Relaxed structures: GeBi2Te4

One point defect at a time was put into GeBi2Te4: Bi-on-Ge antisite; Te vacancy (3-fold site); Bi-on-Te antisite (3-fold site). The perfect cell has 28 atoms. Its lattice was held, and the atoms relaxed.

A neutral Bi-on-Ge antisite in GeBi2Te4 (R-3m), 28-atom cell, relaxed in rVV10:
{"group": "R-3m", "cell": {"a": 8.863, "c": 41.895}, "sites": [["Bi", "3a", 0, 0, 0], ["Bi", "6c", 0, 0, 0.4286], ["Bi", "18h", 0.0016, 0.5008, 0.4246], ["Ge", "9e", 0, 0.5, 0], ["Te", "6c", 0, 0, 0.1328], ["Te", "6c", 0, 0, 0.2929], ["Te", "18h", 0.0061, 0.503, 0.8656], ["Te", "18h", 0.0122, 0.5061, 0.2915]]}

A neutral Te vacancy (3-fold site) in GeBi2Te4 (R-3m), 28-atom cell, relaxed in rVV10:
27
Lattice="4.4314 7.6754 0 4.4314 -7.6754 0 -4.4314 2.5585 -13.965" pbc="T T T"
Ge -0.015 2.478 -13.882
Ge -2.076 6.431 -13.935
Ge 2.046 6.431 -13.935
Te -0.015 -0.012 -12.215
Te -2.228 3.783 -12.243
Te 2.198 3.783 -12.243
Te -0.015 7.667 -12.168
Bi -0.015 5.294 -10.289
Bi -0.015 -2.686 -10.036
Bi -1.835 1.381 -10.031
Bi 1.805 1.381 -10.031
Te 2.189 -1.258 -8.407
Te 4.416 2.457 -8.402
Te 2.212 6.417 -8.407
Te 2.224 -3.868 -5.605
Te -0.015 -0.001 -5.587
Te 4.416 0.009 -5.566
Te 2.177 3.807 -5.605
Bi 4.416 -2.514 -3.84
Bi 2.159 1.299 -3.817
Bi 6.674 1.299 -3.817
Bi 4.416 5.088 -3.847
Te 4.416 -5.132 -1.68
Te 2.184 -1.324 -1.672
Te 6.648 -1.324 -1.672
Te 4.416 2.561 -1.65
Ge 4.416 -7.509 -0.092

A neutral Bi-on-Te antisite (3-fold site) in GeBi2Te4 (R-3m), 28-atom cell, relaxed in rVV10:
{"group": "R3m", "cell": {"a": 8.863, "c": 41.895}, "sites": [["Bi", "3a", 0, 0, 0.4254], ["Bi", "3a", 0, 0, 0.5766], ["Bi", "3a", 0, 0, 0.861], ["Bi", "9b", 0.0003, 0.5002, 0.4242], ["Bi", "9b", 0.0065, 0.5032, 0.5731], ["Ge", "3a", 0, 0, 0.0015], ["Ge", "9b", 0.0023, 0.5012, 0.9986], ["Te", "3a", 0, 0, 0.1338], ["Te", "3a", 0, 0, 0.2952], ["Te", "3a", 0, 0, 0.709], ["Te", "9b", 0, 0.5, 0.2937], ["Te", "9b", 0.0008, 0.5004, 0.7085], ["Te", "9b", 0.1671, 0.3341, 0.2002], ["Te", "9b", 0.1672, 0.3344, 0.4676]]}
